Trigonal Ag2HN from first principles

Ag2HN was derived from Li2HN (R3m) by replacing Li by Ag.

Our DFT code relaxed the cell in r2SCAN, with our DFT code's soft PAW datasets, plane waves to 500 eV, Gaussian smearing of 0.1 eV. A copy was also relaxed with PBE (VASP) and the machine-learned potential PET-MAD-S 1.6.

Computing times, on virtual CPUs of a shared Intel Xeon (Granite Rapids) server
Method | k-points | One run
r2SCAN (our DFT code) | 11×11×11 | 1.9 min on 1 CPU
r2SCAN (VASP) | 11×11×11 | not given
PBE (VASP) | 11×11×11 | not given
r2SCAN+rVV10 (VASP) | 11×11×11 | not given
HSE03 (our DFT code) | 6×6×6 | 1.8 min on 1 CPU
PET-MAD-S 1.6 | n/a | under 1 s on 1 CPU
One run is the wall time to compute the 4-atom cell from scratch, at fixed geometry with those k-points, plus any analysis of its bands, orbitals and charges, which differs between methods.

A machine-learned potential finds that this structure, once disturbed, distorts and gains at least 295 meV per atom. The density of states is a broadened average over interpolated bands, and can be 20% or more from the value at the Fermi level itself. The Fermi velocity is from interpolated bands, which at times puts it 10 to 20% too low.

data_Ag2HN
_symmetry_space_group_name_H-M 'R3m'
_symmetry_Int_Tables_number 160
_cell_length_a 4.082
_cell_length_b 4.082
_cell_length_c 11.026
_cell_angle_alpha 90
_cell_angle_beta 90
_cell_angle_gamma 120
loop_
_atom_site_label
_atom_site_fract_x
_atom_site_fract_y
_atom_site_fract_z
H1 0 0 0.0638
Ag1 0 0 0.2882
Ag2 0 0 0.7705
N1 0 0 0.9704

At 0 K, PBE finds it unstable, with imaginary vibration at the zone centre (down to 417i cm⁻¹). In r2SCAN it is unstable against its elements.

Property | r2SCAN | PBE | PET-MAD-S 1.6
Formation energy (eV/atom) | 0.642 | 0.657 | 0.643
Volume per atom (Å³) | 13.26 | 13.77 | 13.22
Density of states at E_F (states/eV per atom) | 0.15 | 0.20 | n/a
Highest phonon at Γ (cm⁻¹) | n/a | 3122 | 3237
Mean Fermi velocity (10⁵ m/s) | 2.2 | 2.1 | n/a

It has no band gap in r2SCAN, and the states at the Fermi level are mainly N p and Ag d.